Relaxed structures from a DFT study of interstitial Ru in HfSiO4 (I41/amd)

They can include metastable forms and reference structures, such as a clean host or a free molecule. Learned potentials proposed many of the starting structures, and made any amorphous part.

A periodic cell (Hf16O64RuSi16, charge -4), relaxed in DD-RSH-CAM:
97
Lattice="6.5812 -6.5812 5.9708 6.5812 6.5812 5.9708 -6.5812 -6.5812 5.9708" pbc="T T T"
O -1.162 -1.673 2.658
O 1.274 -1.638 2.652
Si 0.062 -1.647 3.726
Hf 3.348 1.641 3.71
O 3.381 -2.859 4.099
O 3.318 -0.451 4.131
O 0.044 -0.409 4.73
O 0.079 -2.867 4.759
Hf -0.033 -4.958 5.22
Si 3.333 -1.668 5.187
O -2.161 -5.097 5.546
O -4.518 -4.954 5.62
O 4.515 -4.972 5.625
O 2.12 -4.893 5.635
O 2.093 1.647 5.638
O 4.501 1.644 5.595
O 2.113 -1.683 6.222
O 4.482 -1.718 6.309
Si -3.297 -4.973 6.68
Si 3.311 -4.939 6.718
Hf 6.595 -1.645 6.685
Si 3.327 1.666 6.672
Hf 6.553 4.919 6.723
O -0.44 -3.874 6.893
Hf 0.086 -1.839 6.879
O 0.09 -6.128 7.026
O 6.593 -6.142 7.116
O 6.588 -3.754 7.079
O 6.685 2.841 7.19
O 6.669 0.367 7.267
O -3.289 -3.752 7.735
O -3.317 -6.163 7.762
O 3.269 -6.148 7.792
O 3.458 -3.724 7.756
O 3.372 0.473 7.752
O 3.336 2.858 7.757
Hf 3.356 -1.596 8.137
Hf -3.225 -8.227 8.189
Hf 3.284 -8.247 8.2
Si 0.134 -4.896 8.212
Si 6.598 -4.938 8.187
Si 6.643 1.626 8.219
O 1.277 -1.225 8.499
O 1.261 -8.399 8.553
O -1.125 -8.055 8.607
O 5.434 -1.672 8.603
O 7.862 -1.723 8.652
O -1.194 -1.647 8.668
Ru 1.566 -3.273 8.967
O -1.252 -4.951 9.201
O 7.823 -4.913 9.239
O 5.405 -4.949 9.269
O 5.404 1.647 9.27
O 7.843 1.641 9.303
O 0.838 -6.191 9.383
Si 0.139 -7.847 9.682
Hf 3.26 -5.065 9.716
Si 6.627 -1.69 9.683
Hf 3.31 1.6 9.667
Hf 9.887 1.631 9.706
Si 0.023 -1.891 9.787
O 3.345 -7.14 10.105
O 9.91 -2.851 10.121
O 3.328 -0.476 10.092
O 9.89 -0.439 10.123
O 3.351 -9.52 10.151
O 3.457 -2.9 10.155
O 0.128 -9.286 10.714
O 6.601 -0.474 10.733
O 6.583 -2.884 10.764
O 0.069 -0.521 10.784
O -0.347 -7.028 11.047
Hf 0.056 -4.9 11.006
Hf 0.024 -11.499 11.135
O -0.537 -2.81 11.061
Si 3.351 -8.307 11.212
Hf 6.581 -4.981 11.182
Si 3.319 -1.674 11.179
Si 9.891 -1.641 11.193
O 2.102 -5.052 11.62
O 4.504 -5 11.612
O 2.111 -1.697 12.247
O 8.653 -1.684 12.212
O 2.135 -8.227 12.266
O 4.537 -8.249 12.291
O 4.512 -1.634 12.277
O 11.002 -1.506 12.354
Si 3.308 -4.979 12.682
Hf 6.613 -1.627 12.695
O 6.536 -6.132 13.047
O 6.55 -3.737 13.089
O 3.328 -3.753 13.734
O 3.322 -6.157 13.785
Si 6.589 -4.958 14.139
Hf 3.353 -8.25 14.174
O 7.808 -4.945 15.207
O 5.406 -4.942 15.252

A periodic cell (Hf16O64RuSi16, charge +5, net moment 1 μB), relaxed in DD-RSH-CAM:
97
Lattice="6.5812 -6.5812 5.9708 6.5812 6.5812 5.9708 -6.5812 -6.5812 5.9708" pbc="T T T"
O -1.178 -1.58 2.681
O 1.174 -1.58 2.682
Ru -0.002 -0.016 2.94
Si -0.002 -2.617 3.16
Hf 3.357 1.635 3.707
O 3.247 -2.865 4.105
O 3.273 -0.444 4.115
O -0.002 -3.035 4.663
O -0.002 -0.324 4.748
Si 3.258 -1.659 5.184
Hf -0.001 -5.059 5.262
O -2.105 -4.973 5.648
O 2.103 -4.974 5.648
O 2.082 1.656 5.633
O 4.531 1.673 5.619
O -4.544 -4.969 5.664
O 4.542 -4.968 5.665
O 2.021 -1.641 6.227
O 4.467 -1.65 6.256
Hf 6.58 4.9 6.428
Hf 6.58 -1.565 6.635
Si -3.318 -4.963 6.716
Si 3.315 -4.963 6.716
Hf -0.001 -1.725 6.714
Si 3.315 1.64 6.703
O 6.579 0.559 6.995
O 6.58 -6.309 7.142
O -0.001 -3.755 7.071
O -0.001 -6.154 7.151
O 6.583 -3.587 7.238
O -3.299 -6.177 7.786
O 3.297 -6.178 7.786
O -3.326 -3.756 7.795
O 3.322 -3.757 7.795
O 3.262 0.429 7.766
O 3.349 2.832 7.792
O 6.58 3.019 7.767
Hf -3.226 -8.259 8.19
Hf 3.223 -8.26 8.19
Si -0.001 -4.918 8.17
Hf 3.278 -1.641 8.164
Si 6.58 1.446 8.296
O 5.374 -1.464 8.533
O 7.785 -1.456 8.532
O -1.197 -8.255 8.636
O 1.194 -8.255 8.636
O -1.202 -1.714 8.57
O 1.199 -1.713 8.57
Si 6.58 -4.008 8.739
O 5.403 -5.041 9.22
O 7.756 -5.043 9.221
O -1.196 -4.949 9.242
O 1.193 -4.949 9.242
O 5.374 1.416 9.338
O 7.787 1.416 9.338
Si -0.002 -1.693 9.623
Si 6.58 -1.485 9.576
Si -0.002 -8.292 9.709
Hf 3.222 -4.947 9.678
Hf 3.276 1.598 9.715
Hf 9.884 1.598 9.714
O 3.331 -9.446 10.076
O 3.306 -7.025 10.086
O 6.583 -3.059 10.105
O 3.358 -2.879 10.081
O 9.8 -2.879 10.08
O 3.266 -0.477 10.107
O 9.895 -0.477 10.107
O -0.002 -7.051 10.725
O -0.001 -2.907 10.738
O -0.002 -0.482 10.702
O -0.001 -9.456 10.808
O 6.579 -0.6 10.878
Hf -0.001 -5.043 11.042
Hf -0.001 -11.5 11.191
Si 3.321 -8.24 11.155
Si 3.318 -1.687 11.172
Si 9.841 -1.687 11.172
Hf 6.58 -4.899 11.462
O 2.048 -4.909 11.591
O 4.497 -4.924 11.604
O 2.111 -8.231 12.227
O 4.557 -8.222 12.198
O 2.091 -1.708 12.243
O 11.068 -1.71 12.243
O 4.538 -1.72 12.253
O 8.621 -1.719 12.252
Si 3.264 -4.941 12.674
Hf 6.58 -1.574 12.808
O 6.58 -6.137 13.136
O 6.58 -3.714 13.118
O 3.318 -6.151 13.737
O 3.229 -3.749 13.763
Hf 3.3 -8.221 14.134
Si 6.58 -4.939 14.232
O 5.379 -4.918 15.281
O 7.781 -4.919 15.281

A periodic cell (Hf16O64RuSi16, charge +2), relaxed in HSE06:
97
Lattice="6.5812 -6.5812 5.9708 6.5812 6.5812 5.9708 -6.5812 -6.5812 5.9708" pbc="T T T"
O -1.216 -1.769 2.622
O 1.235 -1.986 2.709
Ru 1.53 0.009 2.989
Si -0.072 -1.808 3.733
Hf 3.4 1.786 3.802
O 3.368 -2.844 4.147
O 3.207 -0.39 4.178
O 0.118 -0.375 4.514
O -0.088 -2.862 4.917
Si 3.279 -1.652 5.239
Hf 0.006 -4.955 5.252
O 4.537 -4.976 5.649
O 2.097 -4.911 5.646
O 2.091 1.689 5.625
O -2.081 -4.973 5.659
O -4.527 -4.9 5.655
O 4.518 1.68 5.662
O 2.054 -1.665 6.296
O 4.5 -1.591 6.291
Si -3.302 -4.912 6.711
Si 3.314 -4.926 6.72
Hf 6.588 -1.609 6.698
Si 3.287 1.659 6.729
Hf 6.572 4.868 6.705
Hf 0.008 -1.679 6.806
O 6.493 -3.702 7.034
O 0.016 -6.142 7.137
O 6.599 0.432 7.145
O 6.587 2.831 7.114
O 0.009 -3.724 7.185
O 6.699 -6.189 7.435
O -3.374 -6.176 7.771
O 3.322 -6.13 7.809
O -3.214 -3.721 7.804
O 3.31 -3.706 7.786
O 3.288 0.441 7.793
O 3.282 2.869 7.803
Hf -3.181 -8.352 8.148
Hf 3.286 -8.218 8.217
Si 0.026 -4.947 8.231
Si 6.509 -4.756 8.217
Hf 3.303 -1.635 8.221
Si 6.59 1.64 8.223
O -1.185 -8.185 8.612
O 1.228 -8.205 8.615
O 7.799 -1.659 8.619
O 5.378 -1.643 8.623
O -1.198 -1.603 8.657
O 1.215 -1.616 8.655
O 7.816 -4.579 9.241
O -1.185 -4.961 9.309
O 1.228 -4.941 9.306
O 5.366 -4.795 9.328
O 5.378 1.659 9.298
O 7.799 1.676 9.302
Si 0.026 -8.199 9.69
Hf 3.286 -4.928 9.705
Si 0.01 -1.609 9.742
Si 6.59 -1.623 9.698
Hf 9.875 1.641 9.712
Hf 3.303 1.652 9.7
O 3.31 -9.44 10.135
O 3.322 -7.015 10.113
O 3.283 -2.852 10.118
O 9.926 -2.792 10.134
O 3.288 -0.424 10.129
O 9.861 -0.4 10.119
O 0.008 -9.423 10.736
O 0.016 -7.004 10.784
O -0.004 -2.846 10.792
O 6.587 -2.814 10.807
O 6.599 -0.416 10.777
O 0.021 -0.417 10.854
Hf 0.008 -11.467 11.115
Si 3.314 -8.22 11.201
Hf 0.032 -4.941 11.213
Hf 6.572 -4.852 11.217
Si 3.287 -1.643 11.192
Si 9.89 -1.585 11.211
O 4.521 -4.969 11.613
O 2.095 -4.944 11.615
O 2.097 -8.236 12.275
O 4.538 -8.171 12.272
O 2.091 -1.673 12.296
O 4.518 -1.664 12.259
O 8.677 -1.621 12.277
O 11.102 -1.595 12.279
Si 3.309 -4.98 12.68
Hf 6.613 -1.624 12.679
O 6.603 -6.147 13.038
O 6.578 -3.718 13.1
O 3.28 -6.165 13.773
O 3.345 -3.773 13.758
Hf 3.293 -8.206 14.179
Si 6.591 -4.955 14.15
O 5.384 -4.962 15.235
O 7.796 -4.949 15.237

A periodic cell (Hf16O64RuSi16, charge +2), relaxed in DD-RSH-CAM:
97
Lattice="6.5812 -6.5812 5.9708 6.5812 6.5812 5.9708 -6.5812 -6.5812 5.9708" pbc="T T T"
O -1.209 -1.77 2.623
O 1.227 -1.973 2.702
Ru 1.528 0.009 2.989
Si -0.069 -1.808 3.728
Hf 3.404 1.793 3.805
O 3.359 -2.835 4.147
O 3.201 -0.394 4.18
O 0.122 -0.383 4.502
O -0.082 -2.857 4.91
Si 3.276 -1.648 5.237
Hf 0.004 -4.955 5.251
O 4.53 -4.969 5.65
O 2.104 -4.914 5.648
O 2.1 1.691 5.629
O -2.09 -4.97 5.662
O -4.52 -4.901 5.654
O 4.511 1.682 5.663
O 2.061 -1.663 6.296
O 4.491 -1.594 6.289
Si -3.305 -4.916 6.713
Si 3.314 -4.926 6.72
Hf 6.586 -1.609 6.698
Si 3.289 1.661 6.73
Hf 6.57 4.864 6.704
Hf 0.008 -1.682 6.808
O 6.498 -3.708 7.041
O 0.014 -6.135 7.141
O 6.597 0.438 7.145
O 6.588 2.823 7.116
O 0.01 -3.731 7.184
O 6.703 -6.181 7.447
O -3.381 -6.172 7.769
O 3.322 -6.123 7.806
O -3.222 -3.73 7.804
O 3.31 -3.713 7.785
O 3.289 0.449 7.792
O 3.284 2.862 7.802
Hf -3.177 -8.358 8.145
Hf 3.287 -8.218 8.219
Si 0.025 -4.946 8.231
Si 6.512 -4.756 8.222
Hf 3.304 -1.635 8.22
Si 6.59 1.638 8.222
O -1.179 -8.192 8.613
O 1.221 -8.206 8.616
O 7.792 -1.655 8.622
O 5.386 -1.641 8.626
O -1.19 -1.608 8.657
O 1.207 -1.618 8.657
O 7.808 -4.591 9.248
O -1.179 -4.954 9.308
O 1.221 -4.94 9.305
O 5.372 -4.794 9.327
O 5.386 1.657 9.295
O 7.792 1.671 9.299
Si 0.026 -8.2 9.69
Hf 3.287 -4.928 9.703
Si 0.01 -1.611 9.742
Si 6.59 -1.622 9.699
Hf 9.873 1.64 9.715
Hf 3.304 1.652 9.701
O 3.309 -9.433 10.136
O 3.322 -7.023 10.115
O 3.284 -2.846 10.118
O 9.924 -2.786 10.135
O 3.289 -0.432 10.129
O 9.865 -0.407 10.121
O 0.01 -9.415 10.737
O 0.014 -7.011 10.78
O -0.002 -2.839 10.793
O 6.588 -2.806 10.806
O 0.018 -0.424 10.85
O 6.598 -0.421 10.777
Hf 0.008 -11.464 11.114
Si 3.314 -8.22 11.201
Hf 0.035 -4.943 11.214
Hf 6.57 -4.848 11.218
Si 3.289 -1.644 11.191
Si 9.89 -1.585 11.211
O 4.515 -4.965 11.615
O 2.103 -4.945 11.616
O 2.104 -8.233 12.273
O 4.53 -8.177 12.271
O 2.099 -1.675 12.292
O 4.511 -1.666 12.258
O 8.684 -1.62 12.276
O 11.095 -1.6 12.277
Si 3.309 -4.98 12.681
Hf 6.615 -1.622 12.679
O 6.6 -6.141 13.042
O 6.579 -3.726 13.099
O 3.285 -6.159 13.771
O 3.343 -3.779 13.757
Hf 3.292 -8.205 14.176
Si 6.591 -4.954 14.15
O 5.391 -4.957 15.235
O 7.788 -4.947 15.235

A periodic cell (Hf16O64RuSi16, charge +1, atomic moments summing to 1 μB), relaxed in r2SCAN:
97
Lattice="6.5812 -6.5812 5.9708 6.5812 6.5812 5.9708 -6.5812 -6.5812 5.9708" pbc="T T T"
Ru 1.678 0.196 1.568
O 1.229 -1.788 2.703
O -1.218 -1.69 2.659
Hf 3.358 1.659 3.749
Si -0.013 -1.681 3.753
O 3.304 -0.437 4.147
O 3.336 -2.871 4.179
O -0.001 -0.425 4.788
O -0.024 -2.869 4.852
Hf 0.008 -4.944 5.227
Si 3.293 -1.64 5.247
O -2.049 -4.883 5.59
O 4.48 -4.921 5.623
O -4.478 -4.842 5.629
O 2.064 1.633 5.598
O 4.495 1.647 5.642
O 2.066 -4.938 5.655
O 2.067 -1.65 6.31
O 4.51 -1.622 6.322
Si -3.207 -4.874 6.707
Si 3.283 -4.929 6.731
Hf -0.002 -1.658 6.739
Hf 6.583 -1.623 6.725
Si 3.261 1.643 6.709
Hf 6.492 4.856 6.701
O -0.006 -6.157 7.147
O 6.496 -3.691 7.1
O 6.585 0.422 7.136
O 6.574 2.834 7.12
O 6.239 -6.141 7.183
O -0.002 -3.72 7.152
O -2.884 -6.144 7.802
O 3.303 -6.145 7.811
O -3.221 -3.705 7.824
O 3.295 -3.712 7.81
O 3.264 0.431 7.791
O 3.258 2.861 7.787
Hf 3.289 -8.221 8.218
Si 0.009 -4.937 8.222
Si 6.424 -4.842 8.213
Hf 3.287 -1.637 8.22
Si 6.581 1.632 8.217
Hf -3.2 -8.313 8.277
O -1.167 -8.266 8.635
O 1.241 -8.215 8.632
O 5.357 -1.658 8.645
O 7.793 -1.653 8.622
O -1.219 -1.632 8.643
O 1.217 -1.63 8.639
O 7.806 -4.975 9.116
O -1.178 -4.903 9.34
O 1.224 -4.944 9.3
O 5.36 1.644 9.275
O 7.792 1.642 9.302
O 5.333 -4.838 9.376
Si 0.039 -8.226 9.716
Hf 3.26 -4.925 9.734
Si 6.584 -1.658 9.711
Si 0.001 -1.63 9.716
Hf 9.854 1.628 9.723
Hf 3.296 1.662 9.681
O 3.295 -9.428 10.106
O 3.3 -6.996 10.13
O 3.247 -2.851 10.145
O 9.85 -2.871 10.124
O 3.316 -0.405 10.133
O 9.861 -0.433 10.131
O 0.016 -9.442 10.785
O 0.009 -7.008 10.788
O -0.002 -2.857 10.793
O 6.625 -2.889 10.777
O -0.009 -0.424 10.815
O 6.571 -0.443 10.794
Hf -0.042 -11.498 11.171
Si 3.296 -8.221 11.2
Hf 0.005 -4.941 11.205
Hf 6.554 -4.948 11.24
Si 9.84 -1.654 11.198
Si 3.311 -1.625 11.2
O 2.068 -4.936 11.629
O 4.501 -4.945 11.652
O 2.078 -8.236 12.28
O 4.508 -8.219 12.285
O 4.515 -1.704 12.284
O 11.054 -1.68 12.276
O 2.065 -1.556 12.281
O 8.639 -1.636 12.284
Si 3.279 -4.955 12.712
Hf 6.593 -1.647 12.69
O 6.573 -6.154 13.103
O 6.589 -3.73 13.109
O 3.275 -6.166 13.788
O 3.282 -3.744 13.793
Hf 3.29 -8.22 14.194
Si 6.579 -4.944 14.19
O 5.36 -4.935 15.269
O 7.785 -4.946 15.276

A periodic cell (Hf16O64RuSi16, charge -1, atomic moments summing to 0.9 μB), relaxed in r2SCAN:
97
Lattice="6.5812 -6.5812 5.9708 6.5812 6.5812 5.9708 -6.5812 -6.5812 5.9708" pbc="T T T"
Ru 1.717 0.17 1.575
O -1.192 -1.647 2.63
O 1.228 -1.885 2.689
Si 0.002 -1.7 3.735
Hf 3.337 1.616 3.711
O 3.337 -2.893 4.184
O 3.297 -0.462 4.197
O -0.054 -2.885 4.846
O 0.045 -0.453 4.778
Hf -0.058 -4.955 5.256
Si 3.302 -1.677 5.262
O -2.139 -4.973 5.629
O 4.482 -4.92 5.607
O 4.515 1.615 5.637
O 2.048 -4.946 5.652
O 2.072 1.606 5.668
O 2.075 -1.69 6.322
O 4.517 -1.651 6.337
Si -3.463 -4.914 6.661
Si 3.287 -4.936 6.707
Hf -0.001 -1.665 6.718
Hf 6.594 -1.662 6.712
Si 3.299 1.618 6.718
Hf 6.538 4.857 6.699
O 6.26 -6.146 7.086
O -0.018 -3.736 7.147
O 6.542 -3.704 7.125
O 6.599 0.397 7.146
O 6.539 2.805 7.115
O 0.007 -6.171 7.155
O 3.3 -6.154 7.786
O -3.242 -3.715 7.795
O 3.307 -3.725 7.797
O 3.315 0.404 7.794
O 3.307 2.853 7.779
O -2.867 -6.171 7.913
Hf 3.315 -8.217 8.202
Si 0.014 -4.948 8.226
Si 6.603 -4.906 8.221
Hf 3.3 -1.647 8.231
Si 6.589 1.614 8.223
Hf -3.207 -8.297 8.286
O -1.154 -8.273 8.631
O 1.262 -8.252 8.644
O 1.222 -1.674 8.624
O 7.802 -1.671 8.631
O -1.208 -1.648 8.631
O 5.371 -1.645 8.643
O -1.156 -4.9 9.349
O 1.25 -4.944 9.283
O 5.382 -4.933 9.309
O 5.377 1.627 9.301
O 7.805 1.636 9.294
O 7.773 -4.735 9.407
Si 0.044 -8.248 9.715
Hf 3.313 -4.932 9.702
Si 0.011 -1.659 9.703
Si 6.588 -1.653 9.716
Hf 9.875 1.615 9.717
Hf 3.29 1.694 9.689
O 3.437 -9.365 10.035
O 3.295 -6.975 10.127
O 3.32 -2.859 10.112
O 9.891 -2.884 10.115
O 9.862 -0.451 10.12
O 3.26 -0.422 10.141
O -0.035 -9.452 10.787
O 0.026 -7.021 10.781
O -0.008 -2.879 10.781
O 6.559 -2.847 10.82
O 0.036 -0.452 10.789
O 6.589 -0.432 10.791
Hf 0.036 -11.526 11.195
Si 3.317 -8.215 11.18
Hf 0.016 -4.96 11.197
Hf 6.587 -4.941 11.209
Si 3.305 -1.651 11.204
Si 9.854 -1.672 11.187
O 2.11 -11.032 11.355
O 2.079 -4.925 11.626
O 4.508 -4.948 11.612
O 2.086 -8.246 12.248
O 4.518 -8.215 12.274
O 2.07 -1.771 12.262
O 4.516 -1.672 12.285
O 8.644 -1.663 12.268
O 11.067 -1.682 12.263
Si 3.301 -4.965 12.698
Hf 6.583 -1.662 12.704
O 6.554 -6.185 13.084
O 6.576 -3.742 13.107
O 3.283 -6.191 13.763
O 3.339 -3.772 13.799
Hf 3.3 -8.265 14.175
Si 6.568 -4.975 14.169
O 7.802 -5.005 15.202
O 5.374 -4.979 15.27

A periodic cell (Hf16O64RuSi16, charge -3, atomic moments summing to 0.8 μB), relaxed in r2SCAN:
97
Lattice="6.5812 -6.5812 5.9708 6.5812 6.5812 5.9708 -6.5812 -6.5812 5.9708" pbc="T T T"
O 1.25 -1.6 2.646
O -1.198 -1.633 2.679
Si 0.046 -1.626 3.741
Hf 3.344 1.662 3.72
O 3.345 -2.849 4.129
O 3.303 -0.415 4.105
O 0.097 -2.878 4.747
O 0.054 -0.417 4.805
Hf -0.043 -4.929 5.207
Si 3.329 -1.62 5.191
O -2.159 -5.095 5.527
O 4.515 -5.032 5.579
O -4.537 -4.933 5.633
O 4.518 1.602 5.619
O 2.093 1.678 5.632
O 2.096 -4.848 5.66
O 2.118 -1.624 6.252
O 4.551 -1.582 6.253
Si -3.295 -4.947 6.683
Si 3.341 -4.906 6.718
Hf 6.604 -1.625 6.707
Si 3.318 1.681 6.697
Hf 6.524 4.944 6.742
O -0.583 -3.777 6.848
Hf 0.074 -1.751 6.838
O 0.059 -6.069 7.114
O 6.587 -6.132 7.128
O 6.613 -3.709 7.116
O 6.636 0.428 7.135
O 6.672 2.889 7.197
O 3.751 -3.708 7.704
O -3.299 -6.152 7.768
O 3.266 -6.117 7.811
O -3.278 -3.719 7.756
O 3.312 0.489 7.787
O 3.323 2.912 7.764
Si 0.003 -4.707 8.129
Hf 3.343 -1.624 8.143
Hf -3.287 -8.212 8.189
Hf 3.285 -8.19 8.232
Si 6.622 -4.914 8.205
Si 6.63 1.637 8.205
O -1.205 -8.186 8.62
O 1.222 -8.218 8.639
O 7.845 -1.656 8.638
O 5.43 -1.607 8.593
O 1.222 -1.248 8.561
O -1.246 -1.589 8.66
Ru 1.469 -3.257 8.991
O -1.224 -4.954 9.25
O 5.447 -4.99 9.321
O 7.856 -4.907 9.261
O 5.387 1.643 9.262
O 7.834 1.611 9.297
O 1.216 -5.284 9.408
Si 0.001 -8.216 9.716
Hf 3.361 -4.979 9.708
Si 6.612 -1.653 9.698
Hf 3.29 1.616 9.669
Hf 9.884 1.646 9.712
Si -0.049 -1.831 9.792
O 3.325 -9.477 10.137
O 3.328 -7.057 10.117
O 3.477 -2.87 10.146
O 9.887 -2.845 10.146
O 3.291 -0.442 10.089
O 9.84 -0.417 10.123
O -0.002 -9.47 10.753
O -0.022 -7.04 10.824
O 6.58 -2.862 10.779
O 0.033 -0.489 10.806
O 6.589 -0.436 10.78
Hf 0.04 -4.859 11.107
O -0.582 -2.789 11.069
Hf 0.002 -11.571 11.167
Si 3.335 -8.252 11.209
Hf 6.608 -4.953 11.201
Si 3.302 -1.638 11.184
Si 9.857 -1.615 11.217
O 2.111 -4.905 11.637
O 4.546 -4.946 11.638
O 2.071 -1.684 12.248
O 2.098 -8.237 12.264
O 4.534 -8.178 12.288
O 4.506 -1.593 12.287
O 8.615 -1.645 12.267
O 10.99 -1.46 12.378
Si 3.321 -4.926 12.698
Hf 6.581 -1.573 12.704
O 6.57 -6.117 13.052
O 6.592 -3.678 13.117
O 3.297 -6.141 13.778
O 3.333 -3.707 13.775
Hf 3.331 -8.219 14.174
Si 6.59 -4.934 14.154
O 5.377 -4.957 15.238
O 7.803 -4.924 15.241
